Ba5Ga5Ge (P-6m2)

Ba5Ga5Ge was derived from Ba5Ga5Sn (P-6m2) by replacing Sn by Ge.

Method
The geometry is from r2SCAN (VASP, 520 eV cutoff) under symmetry constraints. Values from PBEsol (GPAW), the machine-learned potential PET-OMAD-S and N12 (VASP) follow a separate relaxation.

Computing times, on virtual CPUs of a shared Intel Xeon server
Method | k-points | One run
r2SCAN (VASP) | 7×7×3 | not given
PBEsol (GPAW) | 7×7×3 | 2 min on 2 CPUs
N12 (VASP) | 7×7×3 | not given
PET-OMAD-S | n/a | under 1 s on 1 CPU
One run is the wall time to compute the 11-atom cell from scratch, at fixed geometry with those k-points, plus any analysis of its bands, orbitals and charges, which differs between methods.

N12 is a nonseparable gradient functional of the Minnesota family, fitted to molecules and solids. The density of states is a broadened average over interpolated bands, and can be 20% or more from the value at the Fermi level itself.

Structure
The crystal is hexagonal (P-6m2). Its primitive cell in fractional coordinates:
a, b, c = 5.998, 5.998, 10.669 Å; α, β, γ = 90°, 90°, 120°
Ga 0 0 0.332
Ga 0 0 0.668
Ga 0.8139 0.1861 0.5
Ga 0.3723 0.1861 0.5
Ga 0.8139 0.6277 0.5
Ge 0.3333 0.6667 0
Ba 0 0 0
Ba 0.3333 0.6667 0.3255
Ba 0.3333 0.6667 0.6745
Ba 0.6667 0.3333 0.2025
Ba 0.6667 0.3333 0.7975

Properties
Formation energy (eV/atom): r2SCAN gives −0.556, PBEsol gives −0.486, PET-OMAD-S gives −0.475, N12 gives −0.435
Volume per atom (Å³): r2SCAN gives 30.22, PBEsol gives 29.20, PET-OMAD-S gives 28.78, N12 gives 29.05
Bulk modulus (GPa): PET-OMAD-S gives 31
Density of states within 0.4 eV of E_F (states/eV per atom): r2SCAN gives 0.37, PBEsol gives 0.46, N12 gives 0.47

It has no band gap in r2SCAN, and the states at the Fermi level are mainly Ga p and Ba d.

Stability
At 0 K, PET-OMAD-S finds no imaginary vibration in a supercell of 44 atoms.